Relaxed structures from a DFT study of Cu on Si's site in SiC (F-43m)

They can include metastable forms and reference structures, such as a clean host or a free molecule. Learned potentials proposed many of the starting structures, and made any amorphous part.

A periodic cell (C36CuSi35, charge -3), relaxed in r2SCAN:
72
Lattice="0 -4.3567 8.7134 8.7134 0 4.3567 -4.3567 8.7134 0" pbc="T T T"
Cu 0.003 0.001 0.003
C -1.086 3.268 1.089
C 1.179 1.172 1.177
Si 2.163 0.025 2.161
Si 0.029 2.161 2.157
Si -2.175 4.358 2.168
Si 2.188 4.364 2.188
Si 0.001 6.545 2.18
C 1.093 -1.091 3.265
C -1.083 1.095 3.257
C 3.287 1.086 3.288
C 1.094 3.289 3.279
C -1.088 5.447 3.266
C 3.262 5.456 3.271
C 1.088 7.624 3.271
Si -0.001 0.005 4.337
Si 6.556 2.163 4.331
Si 4.372 0.004 4.364
Si -2.168 2.172 4.353
Si 2.184 2.185 4.351
Si 0.005 4.356 4.36
Si 4.354 4.376 4.354
Si -2.187 6.535 4.356
Si 2.195 6.555 4.385
C 3.269 -1.091 5.447
C 1.094 1.088 5.439
C -1.076 3.269 5.428
C -3.266 5.443 5.444
C 1.069 5.432 5.447
C 5.448 5.447 5.449
C 5.452 1.091 5.453
C 3.268 3.274 5.452
C 3.18 7.535 5.534
Si -0.027 -2.199 6.55
Si 2.175 -0.007 6.537
Si 6.557 -0.025 6.517
Si -0.005 2.175 6.531
Si 4.366 2.178 6.532
Si 2.174 4.363 6.541
Si -0.003 6.528 6.543
Si 4.331 6.551 6.519
Si -2.2 4.328 6.553
C -3.18 3.177 7.538
C 1.097 -1.098 7.62
C 5.426 -1.085 7.634
C -1.069 1.068 7.625
C 3.265 1.091 7.622
C 1.083 3.263 7.626
C 5.449 3.268 7.625
C -1.099 5.441 7.62
C 3.271 5.426 7.645
Si 2.16 -2.201 8.739
Si 6.528 -2.177 8.713
Si 0.008 -0.014 8.709
Si 4.361 0 8.718
Si -2.195 2.194 8.688
Si 2.181 2.182 8.721
Si -0.019 4.36 8.71
Si 4.354 4.351 8.729
C 5.422 -3.272 9.786
C 3.275 -1.067 9.802
C 7.63 -1.074 9.778
C 1.09 1.087 9.804
C 5.445 1.08 9.78
C -1.09 3.262 9.804
C 3.264 3.26 9.81
Si 4.355 -2.169 10.893
Si 6.536 0.002 10.884
Si 4.383 2.195 10.911
Si 2.192 4.384 10.912
C 7.535 -3.181 11.894
C 5.431 -1.065 11.985

A periodic cell (C36CuSi35, charge -1, atomic moments summing to 1.3 μB), relaxed in r2SCAN:
72
Lattice="0 -4.3567 8.7134 8.7134 0 4.3567 -4.3567 8.7134 0" pbc="T T T"
C 1.159 1.148 1.143
C -1.093 3.267 1.091
Si 2.18 -0.004 2.172
Si -0.002 2.165 2.17
Si -2.182 4.362 2.174
Si 2.184 4.361 2.182
Si 0 6.535 2.177
C 1.092 -1.089 3.267
C -1.094 1.091 3.268
C 3.275 1.088 3.276
C 1.094 3.274 3.266
C -1.089 5.446 3.264
C 3.265 5.457 3.271
C 1.083 7.621 3.268
Si 0.001 0.004 4.349
Si 0.006 4.354 4.349
Si 4.362 0 4.361
Si -2.175 2.179 4.36
Si 2.18 2.182 4.353
Si 6.532 2.171 4.363
Si 4.353 4.372 4.359
Si -2.179 6.535 4.355
Si 2.178 6.549 4.371
Cu 4.357 8.667 4.361
C 3.27 -1.091 5.446
C 1.093 1.089 5.442
C -1.071 3.271 5.426
C 3.266 3.273 5.448
C -3.26 5.444 5.441
C 1.082 5.437 5.441
C 5.445 5.456 5.445
C 5.437 1.091 5.455
C 3.178 7.585 5.522
Si 0.005 -2.192 6.54
Si 4.363 -2.178 6.537
Si 2.179 -0.002 6.534
Si 6.525 -0.008 6.543
Si -0.001 2.179 6.53
Si 4.354 2.181 6.537
Si -2.166 4.347 6.526
Si 2.177 4.362 6.536
Si 4.342 6.553 6.527
C -3.179 3.229 7.547
C 1.098 -1.096 7.622
C 5.426 -1.083 7.643
C -1.076 1.076 7.625
C 3.264 1.09 7.625
C 1.089 3.265 7.623
C 5.445 3.268 7.625
C -1.08 5.444 7.615
C 3.268 5.439 7.634
Si 2.184 -2.191 8.708
Si 6.531 -2.175 8.714
Si 0.006 -0.01 8.712
Si 4.352 0 8.72
Si -2.179 2.19 8.7
Si 2.179 2.179 8.716
Si -0.004 4.356 8.709
Si 4.358 4.356 8.72
C 5.437 -3.269 9.797
C 3.27 -1.08 9.808
C 7.627 -1.084 9.795
C 1.09 1.086 9.803
C 5.443 1.085 9.8
C -1.084 3.263 9.801
C 3.266 3.264 9.804
Si 4.357 -2.176 10.893
Si 6.536 0 10.893
Si 4.371 2.193 10.903
Si 2.178 4.353 10.898
C 7.555 -3.207 11.923
C 5.436 -1.078 11.985

A periodic cell (C36CuSi35, charge +1), relaxed in r2SCAN:
72
Lattice="0 -4.3567 8.7134 8.7134 0 4.3567 -4.3567 8.7134 0" pbc="T T T"
C 1.184 1.119 1.119
C -1.096 3.26 1.09
Si 2.209 -0.03 2.179
Si -0.018 2.153 2.166
Si -2.185 4.358 2.177
Si -0.001 6.517 2.175
C 1.092 -1.085 3.265
C -1.101 1.084 3.273
C 3.273 1.091 3.271
C 1.098 3.261 3.256
C -1.095 5.442 3.263
C 3.264 5.462 3.271
C 1.066 7.618 3.263
Si 0.001 4.35 4.337
Si 2.15 6.536 4.344
Si 0.005 -0.001 4.361
Si 4.348 -0.008 4.363
Si -2.179 2.187 4.359
Si 2.178 2.176 4.356
Si 6.503 2.179 4.385
Si 4.349 4.369 4.361
Si -2.176 6.533 4.356
Cu 4.36 8.686 4.355
C 3.267 -1.093 5.448
C 1.094 1.085 5.445
C -1.068 3.265 5.426
C 3.262 3.276 5.441
C -3.262 5.444 5.446
C 1.085 5.439 5.436
C 5.449 5.459 5.436
C 5.414 1.096 5.457
C 3.16 7.621 5.484
Si 4.367 -2.174 6.531
Si 2.181 -0.004 6.536
Si 0.008 2.176 6.531
Si 4.337 2.188 6.542
Si -2.136 4.362 6.512
Si 2.177 4.362 6.527
Si 4.371 6.56 6.516
Si 0.02 -2.2 6.556
Si 6.496 0.014 6.552
C 1.099 -1.1 7.63
C 5.428 -1.081 7.649
C -1.07 1.076 7.625
C 3.261 1.091 7.63
C -3.159 3.264 7.583
C 1.096 3.266 7.619
C 5.438 3.271 7.623
C -1.059 5.447 7.614
C 3.264 5.464 7.609
Si 2.21 -2.189 8.689
Si 6.537 -2.172 8.715
Si 0.009 -0.015 8.72
Si 4.346 0.011 8.722
Si -2.149 2.175 8.718
Si 2.177 2.177 8.712
Si 0.011 4.347 8.706
Si 4.362 4.366 8.71
C 5.443 -3.263 9.796
C 3.277 -1.084 9.814
C 7.622 -1.093 9.813
C 1.095 1.083 9.803
C 5.446 1.108 9.826
C -1.066 3.258 9.8
C 3.264 3.279 9.797
Si 4.359 -2.181 10.896
Si 2.181 -0.002 10.89
Si 6.538 0.001 10.906
Si 4.344 2.205 10.907
Si 2.155 4.332 10.892
C 7.526 -3.235 11.957
C 5.434 -1.077 11.984

A periodic cell (C36CuSi35, charge +1, atomic moments summing to 1.3 μB), relaxed in r2SCAN:
72
Lattice="0 -4.3567 8.7134 8.7134 0 4.3567 -4.3567 8.7134 0" pbc="T T T"
C 1.15 1.171 1.148
C -1.093 3.278 1.092
Si 2.182 -0.025 2.18
Si -0.022 2.187 2.186
Si -2.181 4.358 2.186
Si 0.001 6.529 2.178
C 1.089 -1.092 3.27
C -1.095 1.094 3.268
C 3.268 1.094 3.266
C 1.096 3.276 3.272
C -1.089 5.448 3.268
C 3.266 5.444 3.268
C 1.089 7.622 3.268
Si 2.17 6.521 4.343
Si 0.003 0.004 4.353
Si 4.358 -0.005 4.358
Si 2.177 2.18 4.358
Si 6.526 2.192 4.376
Si -0.004 4.358 4.353
Si 4.353 4.358 4.362
Si -2.174 6.535 4.36
Cu 4.358 8.707 4.358
C 3.27 -1.088 5.445
C 1.091 1.09 5.44
C 5.438 1.094 5.445
C -1.082 3.264 5.436
C 3.267 3.27 5.446
C -3.264 5.448 5.444
C 1.09 5.444 5.447
C 5.445 5.441 5.45
C 3.207 7.565 5.514
Si 0.021 -2.165 6.525
Si 4.359 -2.177 6.533
Si 2.184 0.007 6.529
Si 6.522 0.01 6.544
Si 0.002 2.176 6.532
Si 4.353 2.183 6.537
Si -2.168 4.364 6.524
Si 2.177 4.352 6.536
Si 4.37 6.519 6.547
C 1.096 -1.079 7.619
C 5.436 -1.091 7.632
C -1.083 1.081 7.62
C 3.268 1.092 7.622
C -3.2 3.205 7.564
C 1.087 3.264 7.624
C 5.444 3.269 7.626
C -1.082 5.447 7.623
C 3.264 5.438 7.631
Si 2.188 -2.169 8.69
Si 6.538 -2.178 8.713
Si 0.004 -0.001 8.715
Si 4.353 0.003 8.709
Si -2.171 2.16 8.727
Si 2.177 2.175 8.71
Si 6.532 2.181 8.713
Si 0.002 4.348 8.711
Si 4.36 4.353 8.718
C 5.446 -3.264 9.804
C 3.275 -1.08 9.808
C 7.621 -1.08 9.792
C 1.091 1.088 9.803
C 5.446 1.089 9.802
C -1.087 3.262 9.801
C 3.267 3.264 9.801
Si 4.359 -2.178 10.893
Si 2.176 -0.002 10.889
Si 6.536 0 10.891
Si 4.34 2.164 10.884
Si 2.18 4.336 10.892
C 7.571 -3.185 11.928
C 5.439 -1.079 11.979

A periodic cell (C36CuSi35, charge +3), relaxed in r2SCAN:
72
Lattice="0 -4.3567 8.7134 8.7134 0 4.3567 -4.3567 8.7134 0" pbc="T T T"
C -1.095 3.261 1.085
C 1.158 1.142 1.167
Si 2.196 -0.037 2.196
Si -0.032 2.177 2.193
Si -2.183 4.342 2.184
Si -0.007 6.516 2.17
C 1.086 -1.093 3.273
C -1.104 1.088 3.275
C 3.269 1.09 3.27
C 1.097 3.269 3.273
C -1.098 5.441 3.26
C 3.264 5.432 3.259
C 1.076 7.615 3.255
Si -0.014 4.359 4.343
Si 2.157 6.51 4.305
Si 0.001 -0.003 4.357
Si 4.347 -0.019 4.356
Si 2.173 2.169 4.36
Si 6.513 2.18 4.384
Si 4.347 4.343 4.36
Si -2.173 6.53 4.354
C 3.262 -1.095 5.441
C 1.084 1.083 5.439
C 5.428 1.085 5.44
C -1.09 3.258 5.434
C 3.263 3.263 5.44
C -3.275 5.444 5.431
C 5.442 5.429 5.443
C 1.094 5.451 5.442
C 3.22 7.571 5.488
Si 0.023 -2.172 6.515
Si 2.176 -0.003 6.526
Si 6.512 0.029 6.543
Si -0.002 2.173 6.526
Si 4.34 2.175 6.534
Si 2.175 4.346 6.52
Si -2.175 4.385 6.515
Si -0.005 6.534 6.521
Si 4.395 6.513 6.546
C 1.081 -1.091 7.617
C 5.433 -1.097 7.623
C -1.096 1.085 7.609
C 3.258 1.084 7.616
C -3.229 3.211 7.569
C 1.081 3.264 7.611
C 5.435 3.26 7.618
C -1.086 5.446 7.617
C 3.254 5.443 7.615
Cu -0.008 -4.322 8.705
Si 2.185 -2.178 8.681
Si 6.529 -2.187 8.706
Si -0.003 -0.007 8.717
Si 4.338 0.002 8.701
Si -2.173 2.156 8.749
Si 2.164 2.165 8.694
Si 6.519 2.179 8.71
Si -0.005 4.338 8.698
Si 4.358 4.344 8.702
C 5.431 -3.268 9.789
C 3.27 -1.087 9.807
C 7.604 -1.087 9.793
C 1.083 1.083 9.795
C 5.438 1.093 9.805
C -1.09 3.261 9.798
C 3.253 3.262 9.779
Si 4.351 -2.192 10.889
Si 2.162 -0.011 10.877
Si 6.523 -0.005 10.893
Si 4.304 2.155 10.866
Si 2.151 4.314 10.86
C 7.548 -3.231 11.902
C 5.437 -1.093 11.97

A periodic cell (C36CuSi35, charge -2, atomic moments summing to 0.7 μB), relaxed in r2SCAN:
72
Lattice="0 -4.3567 8.7134 8.7134 0 4.3567 -4.3567 8.7134 0" pbc="T T T"
Cu -4.355 8.71 0.001
C 1.179 1.178 1.138
C -1.093 3.272 1.09
Si 2.172 0.011 2.155
Si 0.014 2.17 2.154
Si -2.18 4.359 2.175
Si 2.187 4.363 2.184
Si 0.001 6.541 2.182
C -1.089 1.091 3.248
C 1.09 -1.092 3.256
C 3.278 1.09 3.277
C 1.092 3.28 3.27
C -1.09 5.445 3.268
C 3.258 5.454 3.272
C 1.086 7.622 3.272
Si -0.002 0.004 4.334
Si 6.534 2.183 4.341
Si 4.366 0.003 4.359
Si -2.172 2.173 4.352
Si 2.18 2.184 4.351
Si 0 4.35 4.357
Si 4.349 4.376 4.357
Si -2.185 6.535 4.356
Si 2.179 6.54 4.382
C 3.268 -1.088 5.445
C 1.092 1.087 5.437
C -1.079 3.263 5.43
C 3.266 3.272 5.449
C 1.068 5.425 5.443
C 5.448 5.443 5.449
C 5.442 1.096 5.45
C -3.265 5.444 5.453
C 3.178 7.536 5.509
Si 2.177 -0.002 6.535
Si 6.544 -0.024 6.51
Si -0.003 2.172 6.531
Si 4.358 2.18 6.536
Si 2.173 4.359 6.539
Si 0.001 6.528 6.536
Si 4.331 6.541 6.515
Si -0.016 -2.185 6.552
Si -2.186 4.332 6.554
C 1.101 -1.09 7.621
C 5.428 -1.087 7.633
C -1.065 1.064 7.626
C 3.264 1.092 7.626
C -3.17 3.182 7.57
C 1.087 3.26 7.628
C 5.446 3.268 7.628
C -1.087 5.444 7.62
C 3.269 5.426 7.643
Si 2.183 -2.182 8.719
Si 6.532 -2.176 8.711
Si 0.008 -0.012 8.712
Si 4.362 0.002 8.717
Si -2.178 2.175 8.696
Si 2.182 2.182 8.727
Si -0.008 4.357 8.711
Si 4.356 4.353 8.733
C 5.433 -3.269 9.793
C 3.278 -1.069 9.803
C 7.629 -1.076 9.781
C 1.09 1.086 9.806
C 5.447 1.085 9.789
C -1.084 3.259 9.8
C 3.267 3.264 9.822
Si 4.358 -2.167 10.892
Si 6.537 0.001 10.887
Si 4.38 2.188 10.919
Si 2.188 4.38 10.921
C 7.542 -3.169 11.929
C 5.425 -1.062 11.986

A periodic cell (C36CuSi35, atomic moments summing to 1.9 μB), relaxed in r2SCAN:
72
Lattice="0 -4.3567 8.7134 8.7134 0 4.3567 -4.3567 8.7134 0" pbc="T T T"
Cu 0.002 0.002 0.002
C -1.089 3.268 1.091
C 1.164 1.161 1.163
Si 2.188 -0.007 2.186
Si -0.004 2.183 2.184
Si -2.176 4.357 2.18
Si 2.178 4.359 2.179
Si 0.003 6.534 2.177
C 1.092 -1.09 3.27
C -1.091 1.092 3.266
C 3.277 1.091 3.278
C 1.096 3.277 3.275
C -1.087 5.447 3.266
C 3.266 5.446 3.268
C 1.087 7.623 3.267
Si 2.172 6.528 4.348
Si 0.001 0.004 4.352
Si 4.361 -0.001 4.362
Si -2.178 2.179 4.356
Si 2.182 2.183 4.36
Si 6.529 2.185 4.365
Si 0.002 4.36 4.354
Si 4.355 4.364 4.36
Si -2.174 6.536 4.357
C 3.268 -1.089 5.448
C 1.091 1.089 5.442
C -1.08 3.265 5.433
C 3.271 3.271 5.448
C -3.264 5.447 5.443
C 1.086 5.442 5.449
C 5.449 5.444 5.449
C 5.443 1.092 5.45
C 3.2 7.556 5.515
Si 0.007 -2.173 6.527
Si 4.356 -2.178 6.535
Si 2.179 0.003 6.535
Si 6.528 0.007 6.541
Si 0.001 2.177 6.531
Si 4.356 2.183 6.54
Si -2.173 4.361 6.527
Si 2.18 4.356 6.536
Si 4.367 6.529 6.543
C 1.093 -1.091 7.62
C 5.434 -1.09 7.63
C -1.08 1.079 7.62
C 3.265 1.092 7.624
C -3.199 3.197 7.556
C 1.086 3.265 7.621
C 5.449 3.269 7.626
C -1.089 5.445 7.621
C 3.266 5.438 7.634
Si 2.184 -2.175 8.706
Si 6.531 -2.178 8.713
Si 0.004 -0.006 8.713
Si 4.353 0.003 8.713
Si -2.171 2.17 8.721
Si 2.176 2.179 8.713
Si -0.004 4.353 8.709
Si 4.359 4.353 8.717
C 5.433 -3.266 9.795
C 3.272 -1.079 9.806
C 7.621 -1.082 9.791
C 1.089 1.086 9.8
C 5.447 1.086 9.796
C -1.088 3.264 9.803
C 3.266 3.264 9.801
Si 4.356 -2.175 10.894
Si 6.534 0.001 10.891
Si 4.347 2.17 10.885
Si 2.171 4.349 10.885
C 7.553 -3.2 11.91
C 5.438 -1.079 11.981

A periodic cell (C36CuSi35, charge +2, atomic moments summing to 0.6 μB), relaxed in r2SCAN:
72
Lattice="0 -4.3567 8.7134 8.7134 0 4.3567 -4.3567 8.7134 0" pbc="T T T"
C -1.094 3.267 1.093
C 1.16 1.144 1.164
Si 2.197 -0.034 2.199
Si -0.029 2.175 2.195
Si -2.183 4.352 2.189
Si 2.17 4.351 2.175
Si -0.002 6.521 2.179
C 1.091 -1.09 3.279
C -1.1 1.089 3.281
C 3.272 1.091 3.278
C 1.099 3.27 3.276
C -1.092 5.444 3.267
C 3.269 5.445 3.271
C 1.081 7.618 3.265
Si -0.005 4.357 4.349
Si 2.162 6.523 4.332
Si 0.005 0 4.365
Si 4.353 -0.013 4.365
Si 2.177 2.173 4.365
Si 6.518 2.176 4.39
Si 4.352 4.352 4.368
Si -2.17 6.532 4.36
Cu 4.356 8.706 4.364
C 3.267 -1.093 5.449
C 1.089 1.087 5.448
C -1.08 3.266 5.437
C 3.265 3.269 5.449
C -3.265 5.446 5.438
C 1.096 5.449 5.449
C 5.443 5.446 5.449
C 5.429 1.089 5.452
C 3.201 7.596 5.514
Si 0.027 -2.179 6.525
Si 4.359 -2.177 6.534
Si 2.18 0 6.534
Si 0.003 2.178 6.533
Si 4.345 2.179 6.543
Si -2.156 4.375 6.513
Si 2.178 4.351 6.535
Si 6.505 0.019 6.562
Si 4.383 6.527 6.553
C 1.087 -1.09 7.624
C 5.432 -1.09 7.639
C -1.091 1.089 7.62
C 3.262 1.087 7.626
C -3.204 3.237 7.559
C 1.086 3.266 7.623
C 5.44 3.266 7.627
C -1.078 5.447 7.622
C 3.26 5.449 7.625
Si 2.189 -2.18 8.688
Si 6.532 -2.181 8.717
Si 0 -0.005 8.72
Si 4.343 0 8.713
Si -2.168 2.168 8.741
Si 2.17 2.169 8.705
Si 6.529 2.183 8.719
Si 0 4.345 8.71
Si 4.36 4.352 8.712
C 5.439 -3.265 9.802
C 3.27 -1.086 9.817
C 7.612 -1.086 9.802
C 1.087 1.085 9.803
C 5.443 1.093 9.813
C -1.084 3.263 9.806
C 3.259 3.265 9.79
Si 4.355 -2.187 10.897
Si 6.532 -0.003 10.902
Si 4.326 2.168 10.878
Si 2.161 4.321 10.877
C 7.556 -3.221 11.916
C 5.44 -1.089 11.981

A periodic cell (C72CuSi71, charge -1, atomic moments summing to 1.3 μB), relaxed in r2SCAN:
144
Lattice="-8.7134 -6.535 6.535 -8.7134 -6.535 -6.535 8.7134 -6.535 6.535" pbc="T T T"
C -9.898 -7.673 -5.349
Si -8.732 -8.699 -4.359
Si -6.536 -6.541 -4.358
C -9.804 -9.814 -3.254
C -7.626 -7.624 -3.262
C -5.437 -5.445 -3.258
Si -8.718 -10.894 -2.175
Si -10.897 -8.714 -2.177
Si -6.538 -8.71 -2.18
Si -4.35 -6.533 -2.175
C -11.984 -9.805 -1.086
C -7.623 -9.804 -1.089
C -3.273 -9.798 -1.091
C -9.801 -7.626 -1.088
C -5.446 -7.621 -1.089
C -3.262 -5.443 -1.086
Si -10.893 -10.892 0.002
Si -6.533 -10.892 -0.002
Si -2.176 -10.905 0.004
Si -8.713 -8.715 0
Si -4.356 -8.712 -0.004
Si -6.538 -6.535 0
Si -2.169 -6.535 -0.004
Si -4.358 -4.358 0.004
Si 0.001 -4.345 -0.001
Si -2.175 -2.163 0.02
Cu 0 -0.067 0.003
C -11.982 -11.981 1.091
C -7.622 -11.985 1.084
C -3.273 -11.985 1.094
C -9.802 -9.805 1.089
C -5.441 -9.805 1.085
C -1.09 -9.806 1.089
C -7.624 -7.626 1.087
C -3.257 -7.625 1.078
C 1.084 -7.627 1.092
C -5.445 -5.451 1.085
C -1.087 -5.443 1.089
C -3.279 -3.28 1.093
C 1.085 -3.256 1.086
C 1.157 -11.916 1.156
Si -4.357 -15.25 2.186
Si -10.891 -13.068 2.18
Si -6.532 -13.071 2.177
Si -2.192 -13.085 2.192
Si -13.07 -10.889 2.181
Si -8.709 -10.895 2.175
Si -4.355 -10.898 2.176
Si -0.007 -10.904 2.177
Si -10.888 -8.711 2.179
Si -6.529 -8.715 2.176
Si -2.175 -8.717 2.174
Si 2.176 -8.717 2.179
Si -8.711 -6.535 2.18
Si -4.346 -6.54 2.167
Si -0.001 -6.534 2.179
Si -2.179 -4.356 2.182
Si 2.171 -4.346 2.171
C -5.419 -7.624 3.238
C -11.98 -14.159 3.268
C -7.622 -14.16 3.265
C -3.295 -14.16 3.297
C -9.801 -11.979 3.268
C -5.446 -11.984 3.268
C -1.096 -11.984 3.276
C -11.978 -9.799 3.27
C -7.622 -9.814 3.254
C -3.264 -9.807 3.264
C 1.086 -9.796 3.276
C -9.801 -7.624 3.262
C -1.091 -7.624 3.268
C 3.267 -7.623 3.267
C -3.267 -5.449 3.265
C 1.088 -5.443 3.267
C 3.265 -3.264 3.265
Si -4.357 -8.716 4.348
Si -6.522 -6.548 4.342
Si -10.888 -15.252 4.354
Si -6.537 -15.252 4.36
Si -8.711 -13.071 4.355
Si -4.368 -13.076 4.368
Si -0.002 -13.069 4.354
Si -10.884 -10.882 4.363
Si -6.535 -10.892 4.353
Si -2.179 -10.896 4.357
Si 2.178 -10.889 4.357
Si -8.696 -8.699 4.359
Si 0 -8.71 4.359
Si 4.359 -8.71 4.36
Si -2.181 -6.536 4.357
Si 2.178 -6.532 4.354
Si -4.358 -4.362 4.358
Si 4.357 -4.354 4.353
C -7.622 -16.342 5.444
C -9.797 -14.162 5.443
C -7.626 -11.98 5.445
C -3.268 -11.986 5.449
C 1.088 -11.979 5.446
C -9.799 -9.791 5.449
C -5.435 -9.815 5.442
C -1.091 -9.8 5.446
C 3.269 -9.802 5.447
C -7.529 -7.671 5.35
C -3.27 -7.625 5.445
C 1.09 -7.621 5.446
C 5.443 -7.625 5.446
C -5.439 -5.449 5.44
C -1.091 -5.45 5.45
C 3.269 -5.445 5.443
C -5.456 -14.16 5.456
Si -6.535 -17.439 6.53
Si -8.713 -15.259 6.534
Si -4.356 -15.247 6.538
Si -6.543 -13.072 6.537
Si -2.176 -13.07 6.534
Si -4.356 -10.894 6.531
Si 0 -10.889 6.534
Si -6.539 -8.699 6.516
Si -2.181 -8.713 6.534
Si 2.18 -8.712 6.535
Si -4.361 -6.535 6.535
Si 0 -6.535 6.535
Si 4.361 -6.534 6.535
C -5.439 -16.331 7.625
C -3.266 -14.156 7.623
C -5.452 -11.979 7.62
C -1.088 -11.979 7.622
C -3.269 -9.803 7.622
C 1.091 -9.801 7.622
C -5.442 -7.626 7.623
C -1.09 -7.621 7.622
C 3.27 -7.625 7.624
Si -4.362 -13.068 8.708
Si -2.178 -10.89 8.712
Si 2.179 -10.896 8.712
Si -4.358 -8.711 8.71
Si 0 -8.711 8.709
C -3.276 -11.98 9.792
C 1.097 -11.984 9.793
C -1.085 -9.797 9.792
C 3.265 -9.807 9.805
Si -2.176 -13.076 10.892
Si 0.008 -10.904 10.891
C -1.154 -11.917 11.912

A periodic cell (C72CuSi71, charge -2, atomic moments summing to 0.7 μB), relaxed in r2SCAN:
144
Lattice="-8.7134 -6.535 6.535 -8.7134 -6.535 -6.535 8.7134 -6.535 6.535" pbc="T T T"
Si -6.546 -6.519 -4.388
C -7.628 -7.623 -3.285
C -5.436 -5.447 -3.261
Si -4.354 -10.886 -2.18
Si -10.89 -8.715 -2.187
Si -6.544 -8.706 -2.193
Si -8.714 -6.536 -2.2
Si -4.359 -6.533 -2.179
C -14.152 -11.976 -1.089
C -11.978 -9.8 -1.091
C -7.623 -9.803 -1.091
C -3.293 -9.777 -1.086
C -9.797 -7.627 -1.095
C -5.46 -7.617 -1.092
C -3.268 -5.45 -1.088
Si -10.895 -10.89 0.001
Si -6.533 -10.89 -0.002
Si -2.182 -10.889 -0.016
Si -8.714 -8.714 -0.001
Si -4.369 -8.703 -0.004
Si 0 -8.719 -0.001
Si -6.549 -6.535 -0.001
Si -2.176 -6.536 -0.001
Si -4.369 -4.368 0.002
Si 0 -4.352 0
Si -2.181 -2.182 0.016
Cu -0.001 -0.001 -0.001
C -11.982 -11.98 1.089
C -7.623 -11.984 1.084
C -3.275 -11.977 1.087
C 1.18 -11.89 1.135
C -9.803 -9.803 1.09
C -5.449 -9.8 1.09
C -1.095 -9.795 1.086
C -7.63 -7.627 1.093
C -3.267 -7.621 1.085
C 1.088 -7.624 1.091
C -5.46 -5.454 1.09
C -1.089 -5.448 1.091
C -3.293 -3.295 1.085
C 1.093 -3.276 1.087
C -1.182 -1.182 1.14
Si -2.168 -13.092 2.147
Si 0.016 -10.902 2.146
Si -0.021 -2.17 2.147
Si -10.896 -13.071 2.176
Si -6.531 -13.071 2.176
Si -13.073 -10.886 2.178
Si -8.711 -10.895 2.177
Si -4.354 -10.896 2.173
Si -10.883 -8.706 2.192
Si -6.537 -8.715 2.186
Si -2.177 -8.716 2.172
Si 2.182 -8.716 2.177
Si -8.713 -6.536 2.198
Si -4.359 -6.539 2.176
Si -0.001 -6.536 2.179
Si -2.183 -4.355 2.178
Si 2.175 -4.354 2.172
C -1.087 -11.984 3.25
C -9.798 -16.324 3.258
C -11.982 -14.159 3.266
C -7.622 -14.158 3.264
C -3.279 -14.159 3.276
C -9.805 -11.984 3.264
C -5.445 -11.983 3.266
C -11.978 -9.802 3.27
C -7.628 -9.817 3.259
C -3.265 -9.804 3.264
C 1.084 -9.79 3.274
C -9.8 -7.622 3.285
C -5.435 -7.624 3.257
C -1.092 -7.623 3.269
C 3.268 -7.624 3.268
C -3.269 -5.448 3.268
C 1.091 -5.449 3.269
C -1.085 -3.283 3.276
C 3.264 -3.267 3.264
Si -2.17 -10.901 4.342
Si 2.176 -10.892 4.347
Si -8.732 -17.437 4.386
Si -10.896 -15.251 4.356
Si -6.538 -15.252 4.361
Si -8.713 -13.071 4.354
Si -4.355 -13.074 4.357
Si -10.889 -10.889 4.361
Si -6.531 -10.891 4.356
Si -8.694 -8.704 4.388
Si -4.36 -8.72 4.355
Si 0.002 -8.712 4.357
Si 4.36 -8.711 4.361
Si -6.545 -6.555 4.387
Si -2.183 -6.536 4.358
Si 2.182 -6.535 4.357
Si -4.36 -4.36 4.36
Si -0.003 -4.36 4.358
C -9.893 -18.423 5.396
C -7.62 -16.33 5.447
C -9.802 -14.159 5.443
C -5.447 -14.156 5.449
C -7.625 -11.983 5.443
C -3.254 -11.989 5.444
C 1.083 -11.98 5.44
C -9.807 -9.811 5.448
C -5.421 -9.83 5.449
C -1.091 -9.804 5.443
C 3.264 -9.806 5.444
C -7.531 -7.715 5.396
C -3.269 -7.627 5.445
C 1.09 -7.623 5.449
C 5.439 -7.63 5.448
C 3.268 -5.445 5.445
C -1.091 -5.449 5.45
Si -6.532 -17.424 6.547
Si -4.345 -15.238 6.538
Si -6.538 -13.071 6.535
Si -2.165 -13.071 6.534
Si -4.345 -10.904 6.531
Si -0.001 -10.893 6.534
Si -6.532 -8.718 6.519
Si -2.182 -8.717 6.533
Si 2.181 -8.716 6.536
Si -4.364 -6.536 6.534
Si 0 -6.536 6.534
Si 4.363 -6.536 6.534
C -5.422 -16.312 7.62
C -3.253 -14.153 7.626
C -5.446 -11.986 7.621
C -1.084 -11.98 7.628
C -3.265 -9.807 7.625
C 1.09 -9.804 7.625
C -5.439 -7.63 7.622
C -1.091 -7.623 7.619
C 3.268 -7.627 7.624
Si -4.355 -13.068 8.712
Si -2.176 -10.892 8.721
Si 2.169 -10.901 8.727
Si -4.36 -8.712 8.708
Si -0.003 -8.712 8.711
Si 4.359 -8.72 8.714
C -3.278 -11.982 9.794
C 1.086 -11.984 9.819
C 3.264 -9.804 9.805
Si -2.168 -13.052 10.923
